Relaxed structures: Hf2VN3

Biaxial strain was applied to Hf2VN3 in the (001) plane. Positive strain is tensile. Indices refer to the conventional cell of the ordered crystal (P2/m). On the cubic axes of the simpler crystal in which V and Hf aren't told apart, (001) is of the type {111}. The atoms and the rest of the lattice relaxed, so that the only stress is the imposed one.

Hf2VN3 (P2/m), -2.4% biaxial strain in the (001) plane, spin-polarized, relaxed in PBEsol (VASP):
{"group": "P2/m", "cell": {"a": 5.272, "b": 3.033, "c": 7.728, "beta": 90.06}, "sites": [["Hf", "1a", 0, 0, 0], ["Hf", "1e", 0.5, 0.5, 0], ["Hf", "2n", 0.1744, 0.5, 0.6581], ["N", "1c", 0, 0, 0.5], ["N", "1h", 0.5, 0.5, 0.5], ["N", "2m", 0.3347, 0, 0.8309], ["N", "2n", 0.1687, 0.5, 0.1731], ["V", "2m", 0.3354, 0, 0.3252]]}

Hf2VN3 (P2/m), -1.2% biaxial strain in the (001) plane, spin-polarized, relaxed in PBEsol (VASP):
{"group": "P2/m", "cell": {"a": 5.337, "b": 3.071, "c": 7.652, "beta": 90.03}, "sites": [["Hf", "1a", 0, 0, 0], ["Hf", "1e", 0.5, 0.5, 0], ["Hf", "2n", 0.1751, 0.5, 0.6571], ["N", "1c", 0, 0, 0.5], ["N", "1h", 0.5, 0.5, 0.5], ["N", "2m", 0.3341, 0, 0.8311], ["N", "2n", 0.1679, 0.5, 0.1724], ["V", "2m", 0.3352, 0, 0.3244]]}

Hf2VN3 (P2/m), +1.2% biaxial strain in the (001) plane, spin-polarized, relaxed in PBEsol (VASP):
{"group": "P2/m", "cell": {"a": 5.467, "b": 3.145, "c": 7.503, "beta": 90.01}, "sites": [["Hf", "1a", 0, 0, 0], ["Hf", "1e", 0.5, 0.5, 0], ["Hf", "2n", 0.1769, 0.5, 0.3449], ["N", "1c", 0, 0, 0.5], ["N", "1h", 0.5, 0.5, 0.5], ["N", "2m", 0.3332, 0, 0.1688], ["N", "2n", 0.1667, 0.5, 0.8289], ["V", "2m", 0.335, 0, 0.6767]]}

Hf2VN3 (P2/m), +2.4% biaxial strain in the (001) plane, spin-polarized, relaxed in PBEsol (VASP):
{"group": "P2/m", "cell": {"a": 5.531, "b": 3.182, "c": 7.436, "beta": 90.01}, "sites": [["Hf", "1a", 0, 0, 0], ["Hf", "1e", 0.5, 0.5, 0], ["Hf", "2n", 0.1779, 0.5, 0.654], ["N", "1c", 0, 0, 0.5], ["N", "1h", 0.5, 0.5, 0.5], ["N", "2m", 0.3326, 0, 0.8313], ["N", "2n", 0.1663, 0.5, 0.1704], ["V", "2m", 0.3352, 0, 0.323]]}

Hf2VN3 (P2/m), +2.4% biaxial strain in the (001) plane, other dimensions held, spin-polarized, relaxed in PBEsol (VASP):
{"group": "P2/m", "cell": {"a": 5.531, "b": 3.182, "c": 7.575, "beta": 90.0}, "sites": [["Hf", "1a", 0, 0, 0], ["Hf", "1e", 0.5, 0.5, 0], ["Hf", "2n", 0.1782, 0.5, 0.3458], ["N", "1c", 0, 0, 0.5], ["N", "1h", 0.5, 0.5, 0.5], ["N", "2m", 0.3324, 0, 0.1683], ["N", "2n", 0.1657, 0.5, 0.8305], ["V", "2m", 0.3341, 0, 0.6786]]}
